Ni2InTe (Pbcm)

The starting structure is a calculated one from the Alexandria database (agm005749561).

The geometry is from r2SCAN (our DFT code, 500 eV cutoff) under symmetry constraints. Single-point runs followed with the hybrid HSE06 (our DFT code). Values from PBEsol (our DFT code) and the machine-learned potential PET-OMat-S follow a separate relaxation.

Computing times, on virtual CPUs of a shared Intel Xeon server
Method | k-points | One run
r2SCAN (our DFT code) | 4×5×6 | 2.9 min on 2 CPUs
r2SCAN (VASP) | 4×5×6 | not given
PBEsol (our DFT code) | 4×5×6 | 2.2 min on 2 CPUs
r2SCAN (our DFT code, second run) | 4×5×6 | 1.9 min on 2 CPUs
HSE06 (our DFT code) | 4×5×6 | 2.9 min on 12 CPUs
HSE12 (our DFT code) | 4×5×6 | 3.5 min on 12 CPUs
PET-OMat-S | n/a | under 1 s on 1 CPU
PBEsol+DMFT (w2dynamics) | 8×6×4 | not given
One run is the wall time to compute the 16-atom cell from scratch, at fixed geometry with those k-points, plus any analysis of its bands, orbitals and charges, which differs between methods. DMFT's k-points and times are for primitive cells, which can have fewer atoms, and one run covers its bands and all the iterations of its loop.

The properties listed below are for a state with no moment on Ni. HSE06 tends to make a metal's bands too wide and its moments too large, so a GGA is often nearer to measurement. The density of states is a broadened average over interpolated bands, and can be 20% or more from the value at the Fermi level itself.

Formation energy (eV/atom): r2SCAN gives −0.182, PBEsol gives −0.210, PET-OMat-S gives −0.184
Volume per atom (Å³): r2SCAN gives 17.42, PBEsol gives 17.04, PET-OMat-S gives 17.85
Bulk modulus (GPa): PBEsol gives 117, PET-OMat-S gives 96
Density of states within 0.4 eV of E_F (states/eV per atom): r2SCAN gives 0.58, HSE06 gives 0.45, PBEsol gives 0.59
Shear modulus (GPa): PBEsol gives 47, PET-OMat-S gives 39
Debye temperature from elasticity (K): PBEsol gives 299, PET-OMat-S gives 276
Highest phonon at Γ (cm⁻¹): PBEsol gives 265, PET-OMat-S gives 247

It has no band gap in r2SCAN. It has none in HSE06 or HSE12 either. Dynamical mean-field theory (PBEsol+DMFT in w2dynamics; U = 8.5 eV and J = 0.93 eV on Ni d; a static U of 2 eV on Te p) describes the paramagnet at 600 K. Such results depend on U and J, and some true Mott insulators stay metals. The paramagnet is a Fermi liquid. It has a mass enhancement of 1.3 and no large unscreened d moment.

At 0 K, PBEsol finds no imaginary vibration at the zone centre.

data_Ni2InTe
_symmetry_space_group_name_H-M 'Pbcm'
_symmetry_Int_Tables_number 57
_cell_length_a 8
_cell_length_b 6.807
_cell_length_c 5.119
_cell_angle_alpha 90
_cell_angle_beta 90
_cell_angle_gamma 90
loop_
_atom_site_label
_atom_site_fract_x
_atom_site_fract_y
_atom_site_fract_z
Ni1 0.1103 0.75 0
Ni2 0.363 0.25 0
In1 0.6175 0.0943 0.25
Te1 0.1357 0.0727 0.25